Monoclinic CdMg2Zn2O5 from first principles

CdMg2Zn2O5 was built from CdZn4O5 (Cm; itself made from ZnO by substitution) by replacing 50% of the Zn by Mg in an ordered pattern.

Structure relaxed by PBE in the program Quantum ESPRESSO. Also run on that structure: the hybrid HSE06@PBE (GPAW) and mBJ (VASP). Relaxed separately: the machine-learned potential SevenNet-0.

Computing times, on virtual CPUs of a shared server
Method | k-points | One run
PBE (Quantum ESPRESSO) | 8×8×8 | 2.4 min on 12 CPUs
mBJ (VASP) | 8×8×8 | not given
HSE06@PBE (GPAW) | 4×4×4 | not given
SevenNet-0 | n/a | under 1 s on 1 CPU
One run is the wall time to compute the 10-atom cell from scratch, at fixed geometry with those k-points, plus any analysis of its bands, orbitals and charges, which differs between methods.

The crystal is monoclinic, Cm (No. 8), with a = 11.065 Å, b = 3.325 Å, c = 8.176 Å, β = 119.7°. Its sites are O 2a (0.6048, 0, 0.144), 2a (0.1937, 0, 0.524), 2a (0.8202, 0, 0.980), 2a (0.4046, 0, 0.360), 2a (0.9791, 0, 0.746); Mg 2a (0.0078, 0, 0.007), 2a (0.3935, 0, 0.596); Zn 2a (0.5943, 0, 0.384), 2a (0.8065, 0, 0.213); Cd 2a (0.1955, 0, 0.796). Mg has 4 O at 1.98 to 2.00 Å; Zn has 4 O at 1.98 to 2.02 Å; Cd has 4 O at 2.21 to 2.22 Å.

At 0 K, SevenNet-0 finds no imaginary vibration in a supercell of 80 atoms. Its PBE energy of mixing from CdZn4O5 and CdMg4O5 in the Cm structure is −6 meV/atom.

Property | Method and value
Band gap (eV) | PBE gives 1.14, HSE06@PBE gives 2.68, mBJ gives 2.81
Formation energy (eV/atom) | PBE gives −1.796, SevenNet-0 gives −1.843
Volume per atom (Å³) | PBE gives 13.06, SevenNet-0 gives 13.17
Bulk modulus (GPa) | SevenNet-0 gives 114
Harmonic-mean electron mass (m_e) | PBE gives 0.221

In PBE the gap is direct; the valence edge is mainly O p.